Ca2TiO4 (P4122)

This crystal was modelled from Mg2TiO4 (P4122) by replacing Mg by Ca.

The geometry is from HSE06 (VASP, 520 eV cutoff) under symmetry constraints. Single-point runs followed with local-orbital LDA+U (SIESTA; U = 3.5 eV on Ti 3d). Values from r2SCAN (VASP) and the machine-learned potential SevenNet-l3i5 follow a separate relaxation.

Computing times, on virtual CPUs of a shared Intel Xeon server
Method | k-points | One run
HSE06 (VASP) | 2×2×2 | not given
r2SCAN (VASP) | 4×4×3 | not given
LDA+U (SIESTA) | 4×4×3 | 2.3 min on 4 CPUs
rSCAN (VASP) | 4×4×3 | not given
HSEsol (VASP) | 2×2×2 | not given
SevenNet-l3i5 | n/a | 1.4 s on 1 CPU
One run is the wall time to compute the 28-atom cell from scratch, at fixed geometry with those k-points, plus any analysis of its bands, orbitals and charges, which differs between methods. Semilocal runs correct the energies, forces and stresses of HSE06 (VASP) for a coarse k-mesh, and a single run's time leaves them out.

The HSE06 k-mesh is coarse, which can put its gap about 0.1 eV off.

Property | Method and value
Band gap (eV) | HSE06 gives 4.95, r2SCAN gives 3.71, LDA+U gives 3.56
Formation energy (eV/atom) | HSE06 gives −3.204, r2SCAN gives −3.360, SevenNet-l3i5 gives −3.066
Volume per atom (Å³) | HSE06 gives 13.55, r2SCAN gives 13.60, SevenNet-l3i5 gives 13.88
Bulk modulus (GPa) | SevenNet-l3i5 gives 110
Harmonic-mean electron mass (m_e) | r2SCAN gives 1.436

In HSE06 the gap is direct; the valence edge is mainly O p; the conduction edge is mainly Ti d.

At 0 K, SevenNet-l3i5 finds no imaginary vibration at the zone centre.

data_Ca2TiO4
_symmetry_space_group_name_H-M 'P4122'
_symmetry_Int_Tables_number 91
_cell_length_a 6.565
_cell_length_b 6.565
_cell_length_c 8.803
_cell_angle_alpha 90
_cell_angle_beta 90
_cell_angle_gamma 90
loop_
_atom_site_label
_atom_site_fract_x
_atom_site_fract_y
_atom_site_fract_z
O1 0.286 0.0618 0.0143
O2 0.5189 0.2827 0.2233
Ca1 0 0.2713 0
Ca2 0.2492 0.2492 0.375
Ti1 0.5 0.2595 0

Ti has 6 O at 1.92 to 2.05 Å.